Computed properties of Tl4InBr3I2 (C2/m)

This crystal was modelled from Tl5Br3I2 (C2/m) by replacing 20% of the Tl by In in an ordered pattern.

r2SCAN: meta-GGA DFT, gave the structure
HSE06: hybrid DFT, at the r2SCAN geometry
PBEsol: plane-wave DFT, relaxed for itself
r2SCAN+SOC: meta-GGA DFT, at the r2SCAN geometry

Computing times, on virtual CPUs of a shared AMD EPYC server
Method | k-points | One run
r2SCAN | 6×6×6 | 78 s on 2 CPUs
PBEsol | 6×6×6 | 98 s on 1 CPU
r2SCAN+SOC | 6×6×6 | 64 s on 6 CPUs
HSE06 | 3×3×3 | 39 s on 2 CPUs
One run is the wall time to compute the 10-atom cell from scratch, at fixed geometry with those k-points, plus any analysis of its bands, orbitals and charges, which differs between methods.

The formation energy's elemental references include the Br2 molecule and the I2 molecule.

{"space_group": "C2/m (No. 12)", "abc_angstrom": [17.146, 4.709, 12.22], "angles": [90, 126.22, 90], "sites": [["Br", "2d", 0, 0.5, 0.5], ["Br", "4i", 0.1158, 0, 0.8675], ["I", "4i", 0.6545, 0, 0.2595], ["In", "2a", 0, 0, 0], ["Tl", "4i", 0.0949, 0, 0.4164], ["Tl", "4i", 0.2899, 0, 0.1967]]}

In has 2 Br at 3.22 and 4 I at 3.56 Å.

Band gap (eV): r2SCAN gives 2.08, HSE06 gives 2.37, PBEsol gives 1.41, r2SCAN+SOC gives 1.88
Formation energy (eV/atom): r2SCAN gives −0.922, PBEsol gives −0.776
Volume per atom (Å³): r2SCAN gives 39.80, PBEsol gives 37.26
Bulk modulus (GPa): PBEsol gives 17
Harmonic-mean electron mass (m_e): r2SCAN gives 0.299, PBEsol gives 0.255
Mean electronic permittivity: r2SCAN gives 5.00, PBEsol gives 6.05
Shear modulus (GPa): PBEsol gives 6
Debye temperature from elasticity (K): PBEsol gives 95

In r2SCAN the conduction edge is mainly Tl p and In p.

At 0 K, r2SCAN finds a vibration that is very soft or unstable.